Relaxed structures: Pd4CuIn

In Pd4CuIn, one Pd atom in 24 (next to 2 Cu, 3 In and 7 Pd) was replaced by Li, Zn or Pt. All runs used one cell of 36 atoms, in which the atoms and the lattice relaxed.

Pd4CuIn (C2/m), relaxed in HSE06:
{"group": "C2/m", "cell": {"a": 8.91, "b": 3.8, "c": 5.693, "beta": 108.09}, "sites": [["Cu", "2a", 0, 0, 0], ["In", "2c", 0, 0, 0.5], ["Pd", "4i", 0.1609, 0.5, 0.3247], ["Pd", "4i", 0.1659, 0.5, 0.8378]]}

Li substituting for Pd (next to 2 Cu, 3 In and 7 Pd) in Pd4CuIn (C2/m), 1 in 24, relaxed in r2SCAN:
36
Lattice="-2.6336 5.7182 -5.3681 2.6336 5.7182 5.3681 8.8453 0 -0.0098" pbc="T T T"
Cu -2.631 5.718 -5.362
Pd 0.048 5.718 -4.479
Pd -1.766 3.866 -3.602
Pd 2.629 5.718 -3.646
Pd -1.766 7.57 -3.602
In 0.913 3.777 -2.709
In 5.269 5.718 -2.711
In 0.913 7.66 -2.709
Pd -0.843 1.927 -1.732
Pd 3.566 3.815 -1.731
Li 7.921 5.718 -1.696
Pd 3.566 7.622 -1.731
Pd -0.843 9.51 -1.732
Pd 1.771 1.885 -0.856
Pd 6.208 3.859 -0.887
Pd 1.629 5.718 -0.922
Pd 6.208 7.577 -0.887
Pd 1.771 9.551 -0.856
Cu 4.432 1.919 -0.006
Cu 0.013 3.782 0.01
Cu 4.423 5.718 -0.015
Cu 0.013 7.654 0.01
Cu 4.432 9.518 -0.006
Pd 2.638 3.834 0.846
Pd 7.122 5.718 0.843
Pd 2.638 7.603 0.846
Pd 7.083 1.931 0.855
Pd 7.083 9.505 0.855
Pd 5.273 3.843 1.717
Pd 9.685 5.718 1.72
Pd 5.273 7.593 1.717
In 7.961 3.8 2.687
In 3.523 5.718 2.685
In 7.961 7.636 2.687
Pd 6.238 5.718 3.639
Pd 8.844 5.718 4.502

Li substituting for Pd (next to 2 Cu, 3 In and 7 Pd) in Pd4CuIn (C2/m), 1 in 24, relaxed in PBEsol:
36
Lattice="-2.6067 5.7265 -5.3084 2.6067 5.7265 5.3084 8.7457 0 -0.0052" pbc="T T T"
Cu -2.602 5.726 -5.303
Pd 0.033 5.726 -4.436
Pd -1.747 3.864 -3.567
Pd 2.599 5.726 -3.601
Pd -1.747 7.589 -3.567
In 0.896 3.791 -2.673
In 5.22 5.726 -2.672
In 0.896 7.662 -2.673
Pd -0.837 1.926 -1.714
Pd 3.525 3.822 -1.711
Li 7.84 5.726 -1.677
Pd 3.525 7.631 -1.711
Pd -0.837 9.527 -1.714
Pd 6.146 3.858 -0.869
Pd 1.637 5.726 -0.901
Pd 6.146 7.595 -0.869
Pd 1.76 1.893 -0.846
Pd 1.76 9.56 -0.846
Cu 4.381 1.919 -0.004
Cu 0.01 3.791 0.008
Cu 4.373 5.726 -0.011
Cu 0.01 7.662 0.008
Cu 4.381 9.534 -0.004
Pd 6.994 1.928 0.848
Pd 2.602 3.836 0.839
Pd 7.027 5.726 0.836
Pd 2.602 7.617 0.839
Pd 6.994 9.525 0.848
Pd 5.216 3.842 1.703
Pd 9.578 5.726 1.706
Pd 5.216 7.611 1.703
In 7.871 3.806 2.658
In 3.486 5.726 2.656
In 7.871 7.647 2.658
Pd 6.163 5.726 3.597
Pd 8.752 5.726 4.456

Li substituting for Pd (next to 2 Cu, 3 In and 7 Pd) in Pd4CuIn (C2/m), 1 in 24, relaxed in HSE06:
36
Lattice="-2.6439 5.6942 -5.4048 2.6439 5.6942 5.4048 8.9004 0 -0.0199" pbc="T T T"
Cu 6.254 5.694 -5.42
Pd 0.068 5.694 -4.501
Pd 2.651 5.694 -3.671
Pd 7.13 3.865 -3.633
Pd 7.13 7.524 -3.633
In 0.932 3.749 -2.736
In 5.285 5.694 -2.745
In 0.932 7.64 -2.736
Pd -0.846 1.921 -1.753
Pd 3.587 3.793 -1.757
Pd 3.587 7.595 -1.757
Pd -0.846 9.467 -1.753
Li 7.96 5.694 -1.711
Pd 1.776 1.869 -0.869
Pd 6.239 3.856 -0.909
Pd 1.629 5.694 -0.946
Pd 6.239 7.533 -0.909
Pd 1.776 9.52 -0.869
Cu 4.465 1.914 -0.012
Cu 0.017 3.761 0.012
Cu 4.438 5.694 -0.024
Cu 0.017 7.627 0.012
Cu 4.465 9.475 -0.012
Pd 7.133 1.931 0.858
Pd 2.656 3.816 0.854
Pd 7.175 5.694 0.858
Pd 2.656 7.572 0.854
Pd 7.133 9.458 0.858
Pd 5.304 3.838 1.731
Pd 9.746 5.694 1.731
Pd 5.304 7.551 1.731
In 8.014 3.782 2.7
In 3.538 5.694 2.7
In 8.014 7.607 2.7
Pd 6.279 5.694 3.655
Pd 8.892 5.694 4.52

Zn substituting for Pd (next to 2 Cu, 3 In and 7 Pd) in Pd4CuIn (C2/m), 1 in 24, relaxed in r2SCAN:
36
Lattice="-2.6304 5.7172 -5.3546 2.6304 5.7172 5.3546 8.8779 0 -0.031" pbc="T T T"
Cu 6.243 5.717 -5.381
Pd 0.071 5.717 -4.444
Pd 2.649 5.717 -3.654
Pd 7.119 3.893 -3.603
Pd 7.119 7.541 -3.603
In 0.948 3.739 -2.722
In 5.246 5.717 -2.738
In 0.948 7.695 -2.722
Pd -0.839 1.917 -1.73
Pd 3.577 3.8 -1.736
Zn 7.951 5.717 -1.686
Pd 3.577 7.634 -1.736
Pd -0.839 9.517 -1.73
Pd 6.233 3.878 -0.91
Pd 1.599 5.717 -0.948
Pd 6.233 7.556 -0.91
Pd 1.779 1.87 -0.847
Pd 1.779 9.565 -0.847
Cu 4.455 1.925 -0.018
Cu 0.013 3.772 0.004
Cu 4.411 5.717 -0.034
Cu 0.013 7.662 0.004
Cu 4.455 9.509 -0.018
Pd 7.107 1.945 0.834
Pd 2.639 3.836 0.832
Pd 7.159 5.717 0.834
Pd 2.639 7.598 0.832
Pd 7.107 9.489 0.834
Pd 5.292 3.864 1.694
Pd 9.723 5.717 1.698
Pd 5.292 7.571 1.694
In 7.994 3.796 2.669
In 3.53 5.717 2.672
In 7.994 7.638 2.669
Pd 6.263 5.717 3.632
Pd 8.869 5.717 4.478

Zn substituting for Pd (next to 2 Cu, 3 In and 7 Pd) in Pd4CuIn (C2/m), 1 in 24, relaxed in PBEsol:
36
Lattice="-2.6049 5.7334 -5.2906 2.6049 5.7334 5.2906 8.7745 0 -0.0222" pbc="T T T"
Cu 6.169 5.733 -5.308
Pd 0.048 5.733 -4.392
Pd 7.032 3.889 -3.558
Pd 2.615 5.733 -3.606
Pd 7.032 7.577 -3.558
In 0.93 3.758 -2.682
In 5.193 5.733 -2.695
In 0.93 7.709 -2.682
Pd -0.834 1.921 -1.71
Pd 3.534 3.814 -1.714
Zn 7.864 5.733 -1.668
Pd 3.534 7.652 -1.714
Pd -0.834 9.546 -1.71
Pd 6.168 3.881 -0.888
Pd 1.609 5.733 -0.925
Pd 6.168 7.586 -0.888
Pd 1.768 1.881 -0.836
Pd 1.768 9.586 -0.836
Cu 4.401 1.929 -0.014
Cu 0.011 3.788 0.002
Cu 4.362 5.733 -0.026
Cu 0.011 7.679 0.002
Cu 4.401 9.538 -0.014
Pd 7.014 1.944 0.829
Pd 2.603 3.844 0.826
Pd 7.059 5.733 0.83
Pd 2.603 7.623 0.826
Pd 7.014 9.522 0.829
Pd 5.235 3.867 1.683
Pd 9.613 5.733 1.686
Pd 5.235 7.6 1.683
In 7.9 3.809 2.641
In 3.494 5.733 2.643
In 7.9 7.657 2.641
Pd 6.185 5.733 3.592
Pd 8.778 5.733 4.43

Zn substituting for Pd (next to 2 Cu, 3 In and 7 Pd) in Pd4CuIn (C2/m), 1 in 24, relaxed in HSE06:
36
Lattice="-2.6402 5.6892 -5.3948 2.6402 5.6892 5.3948 8.9363 0 -0.0438" pbc="T T T"
Cu 6.283 5.689 -5.434
Pd 0.092 5.689 -4.466
Pd 2.673 5.689 -3.68
Pd 7.169 3.888 -3.631
Pd 7.169 7.49 -3.631
In 5.266 5.689 -2.774
In 0.969 3.706 -2.75
In 0.969 7.673 -2.75
Pd -0.841 1.913 -1.751
Pd 3.599 3.774 -1.766
Pd 3.599 7.604 -1.766
Pd -0.841 9.466 -1.751
Zn 7.996 5.689 -1.712
Pd 1.599 5.689 -0.974
Pd 1.787 1.846 -0.863
Pd 6.264 3.868 -0.934
Pd 6.264 7.51 -0.934
Pd 1.787 9.532 -0.863
Cu 4.487 1.918 -0.024
Cu 0.02 3.745 0.01
Cu 4.43 5.689 -0.047
Cu 0.02 7.633 0.01
Cu 4.487 9.46 -0.024
Pd 7.155 1.943 0.838
Pd 2.659 3.815 0.838
Pd 7.219 5.689 0.837
Pd 2.659 7.564 0.838
Pd 7.155 9.435 0.838
Pd 5.325 3.86 1.707
Pd 9.786 5.689 1.705
Pd 5.325 7.518 1.707
In 8.048 3.778 2.682
In 3.542 5.689 2.686
In 8.048 7.601 2.682
Pd 6.31 5.689 3.647
Pd 8.92 5.689 4.498

Pt substituting for Pd (next to 2 Cu, 3 In and 7 Pd) in Pd4CuIn (C2/m), 1 in 24, relaxed in r2SCAN:
36
Lattice="-2.6572 5.7237 -5.3806 2.6572 5.7237 5.3806 8.8659 0 0.0192" pbc="T T T"
Pd 0.007 5.724 -4.503
Pd 2.628 5.724 -3.635
In 0.893 3.81 -2.686
In 5.315 5.724 -2.681
In 0.893 7.637 -2.686
Pd -0.848 1.897 -1.739
Pd 3.585 3.813 -1.728
Pt -0.846 5.724 -1.725
Pd 3.585 7.634 -1.728
Pd -0.848 9.55 -1.739
Pd 1.766 1.907 -0.86
Pd 6.199 3.816 -0.856
Pd 1.775 5.724 -0.859
Pd 6.199 7.631 -0.856
Pd 1.766 9.54 -0.86
Cu 4.433 1.908 0.009
Cu 8.862 3.819 0.015
Cu 4.425 5.724 0.01
Cu 8.862 7.628 0.015
Cu 4.433 9.539 0.009
Pd 7.099 1.908 0.879
Pd 2.668 3.814 0.873
Pd 7.097 5.724 0.882
Pd 2.668 7.634 0.873
Pd 7.099 9.539 0.879
Pd 5.283 3.817 1.746
Pd 5.283 7.631 1.746
Pd 9.712 1.91 1.758
Pd 9.717 5.724 1.761
Pd 9.712 9.537 1.758
In 7.979 3.816 2.703
In 3.548 5.724 2.694
In 7.979 7.631 2.703
Pd 6.24 5.724 3.655
Pd 8.851 5.724 4.528
Cu 11.521 5.724 5.398

Pt substituting for Pd (next to 2 Cu, 3 In and 7 Pd) in Pd4CuIn (C2/m), 1 in 24, relaxed in PBEsol:
36
Lattice="-2.6269 5.728 -5.3218 2.6269 5.728 5.3218 8.7703 0 0.0163" pbc="T T T"
Pd 0 5.728 -4.454
Pd 2.603 5.728 -3.597
In 0.886 3.81 -2.659
In 5.253 5.728 -2.655
In 0.886 7.646 -2.659
Pd -0.841 1.902 -1.72
Pd 3.543 3.814 -1.711
Pt -0.84 5.728 -1.706
Pd 3.543 7.642 -1.711
Pd -0.841 9.554 -1.72
Pd 1.763 5.728 -0.85
Pd 1.756 1.907 -0.849
Pd 6.141 3.821 -0.847
Pd 6.141 7.635 -0.847
Pd 1.756 9.549 -0.849
Cu 4.386 1.91 0.008
Cu -0.001 3.82 -0.003
Cu 4.377 5.728 0.008
Cu -0.001 7.636 -0.003
Cu 4.386 9.546 0.008
Pd 7.013 1.912 0.865
Pd 2.629 3.817 0.86
Pd 7.013 5.728 0.869
Pd 2.629 7.639 0.86
Pd 7.013 9.544 0.865
Pd 9.61 1.909 1.737
Pd 5.228 3.822 1.726
Pd 9.615 5.728 1.738
Pd 5.228 7.634 1.726
Pd 9.61 9.547 1.737
In 7.893 3.819 2.672
In 3.508 5.728 2.664
In 7.893 7.637 2.672
Pd 6.17 5.728 3.615
Pd 8.766 5.728 4.478
Cu 11.394 5.728 5.336

Pt substituting for Pd (next to 2 Cu, 3 In and 7 Pd) in Pd4CuIn (C2/m), 1 in 24, relaxed in HSE06:
36
Lattice="-2.6739 5.7067 -5.4145 2.6739 5.7067 5.4145 8.9095 0 0.0253" pbc="T T T"
Pd 0.009 5.707 -4.521
Pd 2.638 5.707 -3.644
In 0.893 3.799 -2.699
In 5.341 5.707 -2.693
In 0.893 7.614 -2.699
Pd -0.853 1.891 -1.758
Pd -0.853 9.522 -1.758
Pd 3.601 3.803 -1.745
Pt -0.854 5.707 -1.749
Pd 3.601 7.611 -1.745
Pd 1.769 1.901 -0.869
Pd 6.225 3.806 -0.864
Pd 1.772 5.707 -0.869
Pd 6.225 7.607 -0.864
Pd 1.769 9.512 -0.869
Cu 8.908 0 0.024
Cu 4.455 1.903 0.013
Cu 8.905 3.808 0.02
Cu 4.449 5.707 0.012
Cu 8.905 7.605 0.02
Cu 4.455 9.51 0.013
Pd 7.14 1.902 0.896
Pd 2.688 3.803 0.886
Pd 7.141 5.707 0.892
Pd 2.688 7.61 0.886
Pd 7.14 9.512 0.896
Pd 9.761 1.905 1.785
Pd 5.31 3.805 1.769
Pd 9.765 5.707 1.786
Pd 5.31 7.608 1.769
Pd 9.761 9.508 1.785
In 8.019 3.805 2.724
In 3.568 5.707 2.713
In 8.019 7.609 2.724
Pd 6.274 5.707 3.67
Pd 8.891 5.707 4.555
